Computed properties of CrMnBi2 (P-3m1)

This crystal was built from CrMnAs2 (P-3m1; itself made from CrSb by substitution) by replacing As by Sb, then replacing Sb by Bi.

Method
We optimised the atoms and lattice with plane-wave PBE in VASP, keeping the symmetry. We then ran r2SCAN+rVV10 (VASP) on the result. For comparison we relaxed it with the machine-learned potential PET-OMat-S.

Computing times, on virtual CPUs of a shared server
Method | k-points | One run
PBE (VASP) | 10×10×6 | 65 s on 12 CPUs
r2SCAN+rVV10 (VASP) | 10×10×6 | 18 min on 2 CPUs
PET-OMat-S | n/a | under 1 s on 1 CPU
One run is the wall time to compute the 4-atom cell from scratch, at fixed geometry with those k-points, plus any analysis of its bands, orbitals and charges, which differs between methods.

The density of states is a broadened average over interpolated bands, and can be 20% or more from the value at the Fermi level itself. The formation energy's elemental references include antiferromagnetic fcc Mn. The Fermi velocity is from interpolated bands, which at times puts it 10 to 20% too low. The spins were started parallel, and another order may lie lower.

Structure
The crystal is trigonal (P-3m1). Its primitive cell in extended XYZ format, in Å:
4
Lattice="4.218 0 0 -2.109 3.6529 0 0 0 6.1189" pbc="T T T"
Cr 0 0 0
Mn 0 0 3.059
Bi 2.109 1.218 1.52
Bi 0 2.435 4.598

Properties
Property | PBE | PET-OMat-S | r2SCAN+rVV10
Formation energy (eV/atom) | 0.296 | 0.304 | n/a
Spin moment per atom (μB) | 1.74 | n/a | 1.81
Volume per atom (Å³) | 23.57 | 23.33 | n/a
Bulk modulus (GPa) | n/a | 56 | n/a
Density of states at E_F (states/eV per atom) | 0.51 | n/a | 0.33
Mean Fermi velocity (10⁵ m/s) | 5.1 | n/a | 7.1

It has no band gap in PBE, and the states at the Fermi level are mainly Cr d and Mn d.

Stability
At 0 K, PET-OMat-S finds no imaginary vibration in a supercell of 32 atoms. In PBE it is unstable against its elements.